Relaxed structures: Sn2GeSe6

Sheets with different numbers of (0001) layers were taken from layered Sn2GeSe6, stacked as in the bulk. Each sheet stands free in vacuum, and its atoms and in-plane lattice relaxed.

Sn2GeSe6 (P-31m), relaxed in rev-vdW-DF2 (Quantum ESPRESSO):
{"group": "P-31m", "cell": {"a": 6.552, "c": 6.112}, "sites": [["Ge", "1a", 0, 0, 0], ["Se", "6k", 0, 0.318, 0.2559], ["Sn", "2c", "1/3", "2/3", 0]]}

Sn2GeSe6 (P-31m), relaxed in PBEsol+D3(BJ) (GPAW):
{"group": "P-31m", "cell": {"a": 6.43, "c": 5.743}, "sites": [["Ge", "1a", 0, 0, 0], ["Se", "6k", 0, 0.3191, 0.2713], ["Sn", "2c", "1/3", "2/3", 0]]}

Sn2GeSe6 (P-31m), relaxed in r2SCAN+rVV10 (VASP):
{"group": "P-31m", "cell": {"a": 6.498, "c": 6.237}, "sites": [["Ge", "1a", 0, 0, 0], ["Se", "6k", 0, 0.3185, 0.248], ["Sn", "2c", "1/3", "2/3", 0]]}

A sheet of Sn2GeSe6 (P-31m), 1 layer, relaxed in r2SCAN+D3(BJ) (VASP):
9
Lattice="6.4899 0 0 -3.2449 5.6204 0 0 0 16.1415" pbc="T T F"
Se 4.428 0 6.524
Se 1.031 1.785 6.524
Se -2.214 3.835 6.524
Ge 0 0 8.071
Sn 3.245 1.873 8.071
Sn 0 3.747 8.071
Se 2.062 0 9.617
Se -1.031 1.785 9.617
Se 2.214 3.835 9.617

A sheet of Sn2GeSe6 (P-31m), 1 layer, relaxed in rev-vdW-DF2 (Quantum ESPRESSO):
9
Lattice="6.5191 0 0 -3.2595 5.6457 0 0 0 16.1415" pbc="T T F"
Se 4.452 0 6.504
Se 1.033 1.79 6.504
Se -2.226 3.856 6.504
Ge 0 0 8.071
Sn 3.26 1.882 8.071
Sn 0 3.764 8.071
Se 2.067 0 9.637
Se -1.033 1.79 9.637
Se 2.226 3.856 9.637

A sheet of Sn2GeSe6 (P-31m), 1 layer, relaxed in PBEsol+D3(BJ) (GPAW):
9
Lattice="6.3967 0 0 -3.1983 5.5397 0 0 0 16.1415" pbc="T T F"
Se 4.37 0 6.509
Se 1.013 1.755 6.509
Se -2.185 3.785 6.509
Ge 0 0 8.071
Sn 3.198 1.847 8.071
Sn 0 3.693 8.071
Se 2.027 0 9.632
Se -1.013 1.755 9.632
Se 2.185 3.785 9.632

A sheet of Sn2GeSe6 (P-31m), 1 layer, relaxed in r2SCAN+rVV10 (VASP):
9
Lattice="6.4837 0 0 -3.2419 5.6151 0 0 0 16.1415" pbc="T T F"
Se 4.423 0 6.524
Se 1.031 1.785 6.524
Se -2.211 3.83 6.524
Ge 0 0 8.071
Sn 3.242 1.872 8.071
Sn 0 3.743 8.071
Se 2.061 0 9.618
Se -1.031 1.785 9.618
Se 2.211 3.83 9.618

A sheet of Sn2GeSe6 (P-31m), 2 layers, relaxed in r2SCAN+D3(BJ) (VASP):
18
Lattice="6.4938 0 0 -3.2469 5.6238 0 0 0 22.2479" pbc="T T F"
Se 4.434 0 6.462
Se 1.03 1.784 6.462
Se -2.217 3.84 6.462
Ge 0 0 8.008
Sn 3.247 1.875 8.007
Sn 0 3.749 8.007
Se 2.069 0 9.553
Se -1.035 1.792 9.553
Se 2.212 3.832 9.553
Se 4.424 0 12.695
Se 1.035 1.792 12.695
Se -2.212 3.832 12.695
Ge 0 0 14.24
Sn 3.247 1.875 14.241
Sn 0 3.749 14.241
Se 2.059 0 15.786
Se -1.03 1.784 15.786
Se 2.217 3.84 15.786

A sheet of Sn2GeSe6 (P-31m), 2 layers, relaxed in rev-vdW-DF2 (Quantum ESPRESSO):
18
Lattice="6.5365 0 0 -3.2682 5.6608 0 0 0 22.2479" pbc="T T F"
Se 4.47 0 6.494
Se 1.033 1.79 6.494
Se -2.235 3.871 6.494
Ge 0 0 8.058
Sn 3.268 1.887 8.057
Sn 0 3.774 8.057
Se 2.084 0 9.625
Se -1.042 1.805 9.625
Se 2.226 3.856 9.625
Se 4.453 0 12.623
Se 1.042 1.805 12.623
Se -2.226 3.856 12.623
Ge 0 0 14.19
Sn 3.268 1.887 14.191
Sn 0 3.774 14.191
Se 2.066 0 15.754
Se -1.033 1.79 15.754
Se 2.235 3.871 15.754

A sheet of Sn2GeSe6 (P-31m), 2 layers, relaxed in PBEsol+D3(BJ) (GPAW):
18
Lattice="6.4197 0 0 -3.2099 5.5596 0 0 0 22.2479" pbc="T T F"
Se 4.403 0 6.698
Se 1.008 1.746 6.698
Se -2.202 3.813 6.698
Sn 3.21 1.853 8.241
Sn 0 3.706 8.241
Ge 0 0 8.271
Se 2.063 0 9.812
Se -1.032 1.787 9.812
Se 2.178 3.773 9.812
Se 4.356 0 12.436
Se 1.032 1.787 12.436
Se -2.178 3.773 12.436
Ge 0 0 13.977
Sn 3.21 1.853 14.007
Sn 0 3.706 14.007
Se 2.017 0 15.55
Se -1.008 1.746 15.55
Se 2.202 3.813 15.55

A sheet of Sn2GeSe6 (P-31m), 2 layers, relaxed in r2SCAN+rVV10 (VASP):
18
Lattice="6.4903 0 0 -3.2452 5.6208 0 0 0 22.2479" pbc="T T F"
Se 4.43 0 6.449
Se 1.03 1.785 6.449
Se -2.215 3.836 6.449
Ge 0 0 7.994
Sn 3.245 1.874 7.995
Sn 0 3.747 7.995
Se 2.07 0 9.543
Se -1.035 1.792 9.543
Se 2.21 3.829 9.543
Se 4.421 0 12.705
Se 1.035 1.792 12.705
Se -2.21 3.829 12.705
Ge 0 0 14.254
Sn 3.245 1.874 14.253
Sn 0 3.747 14.253
Se 2.061 0 15.799
Se -1.03 1.785 15.799
Se 2.215 3.836 15.799
